Sb2Se8I (I422)

Sb2Se8I was derived from Ta2Se8I (I422) by replacing Ta by Sb.

GPAW relaxed the cell in PBE, with GPAW's PBE PAW data sets, plane waves to 550 eV, Gaussian smearing of 0.1 eV. A copy was also relaxed with the machine-learned potential PET-MAD-S 1.6.

Computing times, on virtual CPUs of a shared server
Method | k-points | One run
PBE (GPAW) | 5×5×5 | 5.4 min on 8 CPUs
PET-MAD-S 1.6 | n/a | under 1 s on 1 CPU
One run is the wall time to compute the 22-atom cell from scratch, at fixed geometry with those k-points, plus any analysis of its bands, orbitals and charges, which differs between methods.

The cell's proportions changed by 27% as it relaxed. A machine-learned potential finds that this structure, once disturbed, distorts and gains at least 71 meV per atom. The density of states is a broadened average over interpolated bands, and can be 20% or more from the value at the Fermi level itself. The formation energy's elemental references include the I2 molecule.

data_Sb2Se8I
_symmetry_space_group_name_H-M 'I422'
_symmetry_Int_Tables_number 97
_cell_length_a 9.233
_cell_length_b 9.233
_cell_length_c 15.635
_cell_angle_alpha 90
_cell_angle_beta 90
_cell_angle_gamma 90
loop_
_atom_site_label
_atom_site_fract_x
_atom_site_fract_y
_atom_site_fract_z
Se1 0.2185 0.3961 0.1252
Se2 0.2845 0.1406 0.1249
I1 0 0 0.1346
Sb1 0 0.5 0.25
Sb2 0 0.5 0

At 0 K, PET-MAD-S 1.6 finds it unstable, with imaginary vibration at the zone centre (down to 83i cm⁻¹). In PBE it is unstable against its elements.

Property | Method and value
Formation energy (eV/atom) | PBE gives 0.048, PET-MAD-S 1.6 gives 0.074
Volume per atom (Å³) | PBE gives 30.29, PET-MAD-S 1.6 gives 29.14
Density of states within 0.4 eV of E_F (states/eV per atom) | PBE gives 0.42

It has no band gap in PBE, and the states at the Fermi level are mainly Se p.